Relaxed structures: InGaAl2O6

In InGaAl2O6, a fraction x of the In atoms was replaced by Sc. Every composition used one cell of 20 atoms with 2 of these sites, and the atoms and the lattice relaxed.

ScInGa2Al4O12 (P1), relaxed in PBEsol (VASP):
20
Lattice="-0.0002 -6.1394 -0.0002 6.1969 1.535 0.0621 -1.34 3.0699 5.6697" pbc="T T T"
O 1.77 -3.078 0.601
O 1.777 0.008 0.595
Al 4.849 -1.536 1.241
Al 4.843 1.536 1.244
O 5.719 -3.072 1.548
O 5.725 0.002 1.505
Ga 1.487 -4.609 1.772
Ga 1.493 -1.531 1.757
O 3.466 -1.508 2.378
O 3.462 1.508 2.383
O 1.301 -3.062 3.19
O 1.329 -0.008 3.204
Sc 3.358 0 3.931
In 3.367 3.07 3.907
O -0.791 -1.532 4.259
O -0.747 1.532 4.281
Al 0.085 -3.059 4.524
Al 0.101 -0.01 4.524
O 2.988 -1.485 5.236
O 2.985 1.485 5.236

ScGaAl2O6 (P1), relaxed in PBEsol (VASP):
20
Lattice="0 -6.1198 -0.0005 6.179 1.5299 0.0574 -1.3401 3.0603 5.6277" pbc="T T T"
O 1.783 -3.06 0.59
O 1.783 0 0.591
Al 4.821 -1.53 1.229
Al 4.821 1.53 1.229
O 5.706 -3.06 1.503
O 5.706 0 1.503
Ga 1.487 -4.59 1.759
Ga 1.487 -1.53 1.759
O 3.461 -1.53 2.39
O 3.461 1.53 2.391
O 1.316 -3.059 3.181
O 1.316 0 3.181
Sc 3.347 0 3.893
Sc 3.347 3.06 3.893
O -0.795 -1.529 4.23
O -0.795 1.531 4.23
Al 0.075 -3.059 4.483
Al 0.075 0.001 4.483
O 2.994 -1.53 5.165
O 2.994 1.53 5.165
